Relaxed structures: PdCu3

In PdCu3, one Cu atom in 24 was replaced by V or Ru. All runs used one cell of 32 atoms, in which the atoms and the lattice relaxed.

PdCu3 (Pm-3m), relaxed in r2SCAN+D3(BJ)-ATM:
{"group": "Pm-3m", "cell": {"a": 3.661}, "sites": [["Cu", "3c", 0, 0.5, 0.5], ["Pd", "1a", 0, 0, 0]]}

V substituting for Cu in PdCu3 (Pm-3m), 1 in 24, spin-polarized, relaxed in r2SCAN:
{"group": "P4/mmm", "cell": {"a": 7.341, "c": 7.397}, "sites": [["Cu", "1b", 0, 0, 0.5], ["Cu", "1c", 0.5, 0.5, 0], ["Cu", "1d", 0.5, 0.5, 0.5], ["Cu", "2e", 0, 0.5, 0.5], ["Cu", "2f", 0, 0.5, 0], ["Cu", "8s", 0, 0.2516, 0.2543], ["Cu", "8t", 0.2511, 0.5, 0.2486], ["Pd", "4j", 0.2474, 0.2474, 0], ["Pd", "4k", 0.252, 0.252, 0.5], ["V", "1a", 0, 0, 0]]}

V substituting for Cu in PdCu3 (Pm-3m), 1 in 24, spin-polarized, relaxed in PBEsol:
{"group": "P4/mmm", "cell": {"a": 7.297, "c": 7.36}, "sites": [["Cu", "1b", 0, 0, 0.5], ["Cu", "1c", 0.5, 0.5, 0], ["Cu", "1d", 0.5, 0.5, 0.5], ["Cu", "2e", 0, 0.5, 0.5], ["Cu", "2f", 0, 0.5, 0], ["Cu", "8s", 0, 0.25, 0.2537], ["Cu", "8t", 0.2511, 0.5, 0.2481], ["Pd", "4j", 0.2462, 0.2462, 0], ["Pd", "4k", 0.2519, 0.2519, 0.5], ["V", "1a", 0, 0, 0]]}

V substituting for Cu in PdCu3 (Pm-3m), 1 in 24, spin-polarized, relaxed in r2SCAN+D3(BJ)-ATM:
{"group": "P4/mmm", "cell": {"a": 7.319, "c": 7.377}, "sites": [["Cu", "1b", 0, 0, 0.5], ["Cu", "1c", 0.5, 0.5, 0], ["Cu", "1d", 0.5, 0.5, 0.5], ["Cu", "2e", 0, 0.5, 0.5], ["Cu", "2f", 0, 0.5, 0], ["Cu", "8s", 0, 0.2515, 0.2543], ["Cu", "8t", 0.2511, 0.5, 0.2485], ["Pd", "4j", 0.2474, 0.2474, 0], ["Pd", "4k", 0.252, 0.252, 0.5], ["V", "1a", 0, 0, 0]]}

Ru substituting for Cu in PdCu3 (Pm-3m), 1 in 24, spin-polarized, relaxed in r2SCAN:
{"group": "P4/mmm", "cell": {"a": 7.396, "c": 7.307}, "sites": [["Cu", "1b", 0, 0, 0.5], ["Cu", "1c", 0.5, 0.5, 0], ["Cu", "1d", 0.5, 0.5, 0.5], ["Cu", "2e", 0, 0.5, 0.5], ["Cu", "2f", 0, 0.5, 0], ["Cu", "8s", 0, 0.2518, 0.2515], ["Cu", "8t", 0.2507, 0.5, 0.2506], ["Pd", "4j", 0.2531, 0.2531, 0], ["Pd", "4k", 0.2508, 0.2508, 0.5], ["Ru", "1a", 0, 0, 0]]}

Ru substituting for Cu in PdCu3 (Pm-3m), 1 in 24, spin-polarized, relaxed in PBEsol:
{"group": "P4/mmm", "cell": {"a": 7.36, "c": 7.253}, "sites": [["Cu", "1b", 0, 0, 0.5], ["Cu", "1c", 0.5, 0.5, 0], ["Cu", "1d", 0.5, 0.5, 0.5], ["Cu", "2e", 0, 0.5, 0.5], ["Cu", "2f", 0, 0.5, 0], ["Cu", "8s", 0, 0.2509, 0.2505], ["Cu", "8t", 0.2505, 0.5, 0.2505], ["Pd", "4j", 0.2528, 0.2528, 0], ["Pd", "4k", 0.2507, 0.2507, 0.5], ["Ru", "1a", 0, 0, 0]]}

Ru substituting for Cu in PdCu3 (Pm-3m), 1 in 24, spin-polarized, relaxed in r2SCAN+D3(BJ)-ATM:
{"group": "P4/mmm", "cell": {"a": 7.376, "c": 7.286}, "sites": [["Cu", "1b", 0, 0, 0.5], ["Cu", "1c", 0.5, 0.5, 0], ["Cu", "1d", 0.5, 0.5, 0.5], ["Cu", "2e", 0, 0.5, 0.5], ["Cu", "2f", 0, 0.5, 0], ["Cu", "8s", 0, 0.2519, 0.2515], ["Cu", "8t", 0.2507, 0.5, 0.2507], ["Pd", "4j", 0.2532, 0.2532, 0], ["Pd", "4k", 0.2508, 0.2508, 0.5], ["Ru", "1a", 0, 0, 0]]}
